Relaxed structures from a DFT study of interstitial B in C (Fd-3m)

They can include metastable forms, forms that only their symmetry keeps from distorting, and reference structures, such as a clean host or a free molecule. Many lattices were held, and may come from another functional.

A supercell with the defect (1 B and 64 C atoms, charge -1), relaxed in r2SCAN:
65
Lattice="0 0 7.1222 0 -7.1222 0 7.1222 0 0" pbc="T T T"
C 0.467 -6.654 0.446
C 0.406 -3.155 0.424
C 2.206 -1.348 0.441
C 5.793 -1.319 0.443
C 3.983 -6.68 0.466
C 2.304 -4.894 0.52
C 5.663 -4.883 0.531
C 3.997 -3.093 0.458
C 6.658 -5.774 1.338
C 1.324 -4.015 1.334
C 3.096 -2.218 1.336
C 6.662 -2.228 1.331
C 1.328 -0.441 1.342
C 4.891 -0.442 1.335
C 3.129 -5.785 1.38
C 4.85 -3.993 1.382
C 2.214 -6.677 2.234
C 5.774 -6.675 2.22
C 0.431 -4.892 2.223
C 3.988 -4.891 2.227
C 2.208 -3.11 2.222
C 5.772 -3.101 2.228
C 0.432 -1.335 2.228
C 3.994 -1.329 2.226
C 1.333 -5.777 3.107
C 4.849 -5.778 3.073
C 3.129 -4.004 3.08
C 6.651 -3.999 3.101
C 1.318 -2.227 3.126
C 4.892 -2.218 3.114
C 3.095 -0.44 3.116
C 6.667 -0.439 3.119
C 2.302 -4.896 3.936
C 5.679 -4.872 3.906
C 4.001 -6.691 3.991
C 0.415 -6.628 4.011
C 0.447 -3.152 4.027
C 3.983 -3.095 3.993
C 2.202 -1.317 4.014
C 5.777 -1.344 4.009
C 6.491 -5.731 4.733
C 1.512 -4.025 4.814
C 3.145 -5.799 4.882
C 4.842 -3.985 4.875
C 3.112 -2.2 4.898
C 6.672 -2.244 4.92
C 4.866 -0.47 4.873
C 1.311 -0.415 4.92
C 2.28 -6.704 5.809
B 5.739 -6.673 5.798
C 1.047 -4.936 5.785
C 3.99 -4.888 5.796
C 6.893 -4.936 5.797
C 2.265 -3.096 5.772
C 5.708 -3.085 5.802
C 0.439 -1.337 5.798
C 3.997 -1.33 5.78
C 4.828 -5.771 6.728
C 3.135 -3.984 6.693
C 1.314 -2.256 6.654
C 4.87 -2.191 6.678
C 3.125 -0.469 6.681
C 6.706 -0.434 6.684
C 1.532 -5.793 6.781
C 6.441 -4.012 6.765

A supercell with the defect (1 B and 216 C atoms, charge -1), relaxed in r2SCAN:
217
Lattice="0 0 10.6834 0 -10.6834 0 10.6834 0 0" pbc="T T T"
C 0.481 -10.212 0.45
C 0.415 -6.729 0.426
C 2.217 -4.917 0.438
C 5.786 -4.886 0.449
C 9.34 -4.898 0.444
C 0.446 -3.119 0.443
C 4.002 -3.122 0.446
C 7.573 -3.109 0.444
C 2.235 -1.339 0.449
C 5.788 -1.344 0.448
C 9.365 -1.322 0.445
C 4.033 -10.247 0.461
C 7.536 -10.239 0.462
C 2.336 -8.461 0.526
C 5.784 -8.457 0.456
C 9.218 -8.449 0.539
C 4.028 -6.668 0.453
C 7.538 -6.667 0.463
C 10.225 -9.335 1.345
C 1.343 -7.586 1.34
C 4.906 -7.563 1.349
C 3.115 -5.79 1.335
C 6.665 -5.776 1.344
C 10.229 -5.802 1.333
C 1.331 -4.016 1.33
C 4.893 -4.004 1.337
C 8.458 -4.003 1.337
C 3.115 -2.231 1.338
C 6.681 -2.227 1.336
C 10.24 -2.224 1.336
C 4.905 -0.454 1.345
C 1.35 -0.435 1.347
C 8.456 -0.442 1.335
C 6.657 -9.353 1.357
C 3.175 -9.348 1.389
C 8.396 -7.559 1.398
C 2.243 -10.24 2.243
C 5.782 -10.242 2.239
C 9.347 -10.239 2.228
C 0.443 -8.46 2.231
C 2.223 -6.678 2.226
C 5.784 -6.671 2.235
C 9.331 -6.675 2.241
C 0.44 -4.904 2.221
C 4.002 -4.896 2.226
C 7.565 -4.891 2.228
C 2.223 -3.122 2.224
C 5.787 -3.116 2.227
C 9.35 -3.115 2.226
C 0.45 -1.334 2.227
C 4.007 -1.341 2.229
C 7.57 -1.336 2.226
C 4.034 -8.46 2.256
C 7.534 -8.454 2.259
C 1.337 -9.35 3.12
C 4.904 -9.349 3.133
C 8.45 -9.348 3.122
C 3.118 -7.567 3.12
C 6.663 -7.566 3.132
C 10.234 -7.565 3.12
C 1.333 -5.787 3.114
C 4.892 -5.783 3.118
C 8.454 -5.779 3.123
C 3.113 -4.007 3.116
C 6.676 -4.003 3.117
C 10.236 -4.007 3.114
C 1.335 -2.229 3.116
C 4.896 -2.228 3.118
C 8.458 -2.227 3.116
C 3.12 -0.451 3.124
C 6.678 -0.448 3.118
C 10.238 -0.447 3.117
C 0.445 -10.241 4.006
C 4.008 -10.243 4.009
C 7.564 -10.242 4.004
C 2.227 -8.458 4.006
C 5.783 -8.457 4.007
C 9.344 -8.457 4.005
C 0.443 -6.674 4.005
C 4.005 -6.674 4.004
C 7.563 -6.671 4.008
C 2.223 -4.895 4.005
C 5.785 -4.893 4.006
C 9.346 -4.891 4.007
C 0.444 -3.118 4.007
C 4.004 -3.117 4.007
C 7.567 -3.115 4.006
C 2.226 -1.34 4.009
C 5.786 -1.338 4.007
C 9.347 -1.338 4.005
C 3.122 -9.35 4.89
C 6.663 -9.347 4.881
C 10.235 -9.349 4.891
C 1.336 -7.566 4.891
C 4.904 -7.567 4.883
C 8.449 -7.563 4.888
C 3.115 -5.783 4.893
C 6.676 -5.782 4.896
C 10.236 -5.781 4.893
C 1.334 -4.007 4.901
C 4.895 -4.005 4.896
C 8.458 -4.005 4.897
C 3.113 -2.228 4.899
C 6.676 -2.227 4.896
C 10.237 -2.227 4.899
C 1.335 -0.447 4.896
C 4.893 -0.448 4.896
C 8.455 -0.449 4.891
C 2.229 -10.239 5.78
C 5.784 -10.244 5.776
C 9.334 -10.235 5.774
C 0.445 -8.456 5.776
C 4.034 -8.457 5.759
C 7.535 -8.458 5.754
C 2.236 -6.681 5.777
C 5.784 -6.672 5.778
C 9.346 -6.668 5.776
C 0.446 -4.903 5.792
C 4.004 -4.893 5.785
C 7.567 -4.893 5.786
C 2.222 -3.113 5.791
C 5.786 -3.115 5.786
C 9.348 -3.121 5.788
C 0.441 -1.33 5.79
C 4.004 -1.338 5.787
C 7.567 -1.339 5.784
C 8.395 -9.342 6.62
C 3.172 -7.571 6.627
C 4.908 -9.352 6.664
C 1.354 -9.337 6.66
C 6.662 -7.563 6.663
C 10.218 -7.569 6.654
C 1.338 -5.803 6.681
C 4.902 -5.779 6.67
C 8.452 -5.785 6.675
C 3.112 -4.005 6.677
C 6.678 -4.003 6.676
C 10.24 -4.013 6.684
C 1.331 -2.218 6.684
C 4.893 -2.228 6.677
C 8.462 -2.23 6.673
C 3.118 -0.444 6.677
C 6.665 -0.45 6.666
C 10.232 -0.432 6.676
C 7.542 -10.248 7.548
C 2.333 -8.462 7.487
C 9.234 -8.436 7.46
C 0.428 -10.185 7.568
C 4.032 -10.25 7.56
C 5.787 -8.458 7.56
C 0.461 -6.725 7.582
C 4.028 -6.672 7.552
C 7.538 -6.665 7.558
C 2.229 -4.901 7.569
C 5.783 -4.886 7.564
C 9.351 -4.912 7.573
C 0.443 -3.115 7.573
C 4.001 -3.113 7.567
C 7.571 -3.118 7.566
C 2.218 -1.318 7.575
C 5.788 -1.345 7.564
C 9.338 -1.333 7.564
C 10.055 -9.293 8.291
C 3.173 -9.362 8.441
C 1.536 -7.593 8.37
C 8.395 -7.554 8.436
C 8.415 -0.468 8.43
C 6.666 -9.352 8.454
C 4.908 -7.563 8.453
C 3.149 -5.771 8.453
C 6.663 -5.773 8.454
C 10.238 -5.822 8.479
C 1.333 -4.014 8.459
C 4.896 -3.998 8.458
C 8.46 -4.007 8.461
C 3.112 -2.224 8.461
C 6.673 -2.236 8.459
C 10.24 -2.215 8.461
C 4.908 -0.458 8.455
C 1.33 -0.409 8.482
C 5.789 -10.247 9.348
C 1.062 -8.498 9.347
C 4.037 -8.46 9.348
C 2.294 -6.666 9.329
C 5.781 -6.665 9.349
C 0.442 -4.917 9.348
C 4.018 -4.886 9.345
C 2.224 -3.121 9.35
C 5.785 -3.118 9.347
C 9.352 -3.113 9.348
C 7.557 -1.344 9.338
C 2.306 -10.266 9.371
B 9.297 -10.235 9.358
C 7.531 -8.452 9.358
C 10.466 -8.496 9.356
C 9.264 -6.657 9.364
C 7.55 -4.881 9.351
C 4.024 -1.352 9.352
C 0.454 -1.323 9.359
C 4.91 -9.353 10.245
C 6.656 -7.556 10.243
C 1.326 -5.827 10.216
C 4.903 -5.774 10.241
C 8.415 -5.764 10.244
C 3.112 -4.014 10.235
C 6.673 -3.995 10.239
C 10.238 -4.013 10.238
C 1.341 -2.227 10.237
C 4.901 -2.237 10.239
C 8.465 -2.216 10.235
C 3.159 -0.472 10.246
C 6.671 -0.454 10.242
C 10.275 -0.429 10.247
C 1.553 -9.356 10.346
C 8.38 -9.33 10.29
C 3.17 -7.56 10.257
C 10.003 -7.58 10.332

A supercell with the defect (1 B and 64 C atoms, charge -1), relaxed in HSE06 with r2SCAN's correction to the forces for the k-mesh:
65
Lattice="0 0 7.0868 0 -7.0868 0 7.0868 0 0" pbc="T T T"
C 0.476 -6.626 0.444
C 0.414 -3.145 0.421
C 2.205 -1.347 0.438
C 5.775 -1.318 0.44
C 3.973 -6.652 0.464
C 2.303 -4.873 0.518
C 5.646 -4.865 0.53
C 3.988 -3.083 0.455
C 6.633 -5.749 1.332
C 1.326 -3.998 1.329
C 3.089 -2.211 1.331
C 6.638 -2.22 1.326
C 1.33 -0.443 1.336
C 4.876 -0.444 1.329
C 3.122 -5.761 1.375
C 4.833 -3.975 1.377
C 2.213 -6.65 2.222
C 5.756 -6.647 2.209
C 0.439 -4.873 2.212
C 3.978 -4.871 2.215
C 2.207 -3.099 2.21
C 5.754 -3.09 2.216
C 0.44 -1.334 2.217
C 3.984 -1.328 2.215
C 1.336 -5.753 3.093
C 4.833 -5.755 3.059
C 3.123 -3.986 3.066
C 6.627 -3.982 3.086
C 1.32 -2.22 3.112
C 4.876 -2.21 3.1
C 3.088 -0.442 3.102
C 6.643 -0.441 3.105
C 2.301 -4.878 3.915
C 5.66 -4.85 3.885
C 3.991 -6.663 3.971
C 0.424 -6.601 3.99
C 0.455 -3.142 4.006
C 3.973 -3.085 3.973
C 2.201 -1.316 3.994
C 5.76 -1.343 3.989
C 6.471 -5.709 4.704
C 1.511 -4.005 4.787
C 4.849 -0.473 4.849
C 3.136 -5.774 4.86
C 4.828 -3.969 4.852
C 3.105 -2.193 4.874
C 6.648 -2.237 4.896
C 1.313 -0.416 4.897
C 2.263 -3.087 5.742
C 2.278 -6.675 5.78
B 5.721 -6.644 5.768
C 1.052 -4.919 5.755
C 3.98 -4.868 5.767
C 6.866 -4.915 5.77
C 5.691 -3.075 5.773
C 0.447 -1.336 5.768
C 3.987 -1.329 5.751
C 1.316 -2.249 6.622
C 4.855 -2.183 6.647
C 3.118 -0.471 6.649
C 4.812 -5.744 6.697
C 3.126 -3.969 6.661
C 6.419 -3.992 6.738
C 6.683 -0.437 6.653
C 1.533 -5.771 6.754

A supercell with the defect (1 B and 64 C atoms, charge -1), relaxed in PBEsol with r2SCAN's correction to the forces for the k-mesh:
65
Lattice="0 0 7.1099 0 -7.1099 0 7.1099 0 0" pbc="T T T"
C 0.477 -6.649 0.446
C 0.416 -3.156 0.42
C 2.212 -1.351 0.44
C 5.794 -1.322 0.442
C 3.986 -6.674 0.465
C 2.31 -4.888 0.519
C 5.664 -4.88 0.532
C 4.001 -3.092 0.457
C 6.655 -5.767 1.337
C 1.331 -4.011 1.332
C 3.099 -2.217 1.336
C 6.66 -2.228 1.329
C 1.335 -0.445 1.341
C 4.892 -0.445 1.334
C 3.132 -5.78 1.379
C 4.849 -3.987 1.383
C 2.22 -6.672 2.229
C 5.775 -6.669 2.216
C 0.44 -4.889 2.219
C 3.99 -4.887 2.223
C 2.214 -3.11 2.218
C 5.773 -3.1 2.223
C 0.442 -1.339 2.223
C 3.997 -1.332 2.222
C 1.34 -5.771 3.102
C 4.848 -5.773 3.068
C 3.132 -3.999 3.076
C 6.648 -3.995 3.096
C 1.324 -2.228 3.122
C 4.892 -2.217 3.11
C 3.098 -0.443 3.112
C 6.664 -0.444 3.113
C 2.307 -4.894 3.929
C 5.678 -4.865 3.896
C 4.004 -6.685 3.984
C 0.426 -6.624 4.001
C 0.455 -3.151 4.02
C 3.986 -3.095 3.985
C 2.208 -1.32 4.007
C 5.779 -1.346 4.002
C 6.494 -5.731 4.712
C 1.513 -4.015 4.807
C 3.147 -5.792 4.876
C 4.844 -3.982 4.868
C 3.116 -2.199 4.89
C 6.669 -2.243 4.912
C 4.867 -0.472 4.865
C 1.318 -0.417 4.913
C 2.286 -6.698 5.798
B 5.743 -6.662 5.791
C 1.055 -4.939 5.772
C 3.993 -4.884 5.786
C 6.879 -4.949 5.796
C 2.27 -3.096 5.762
C 5.71 -3.084 5.791
C 0.449 -1.34 5.786
C 4.001 -1.332 5.77
C 1.321 -2.255 6.644
C 4.827 -5.761 6.72
C 3.137 -3.981 6.682
C 4.871 -2.19 6.669
C 3.129 -0.473 6.671
C 6.706 -0.438 6.676
C 1.538 -5.793 6.775
C 6.44 -4.004 6.756
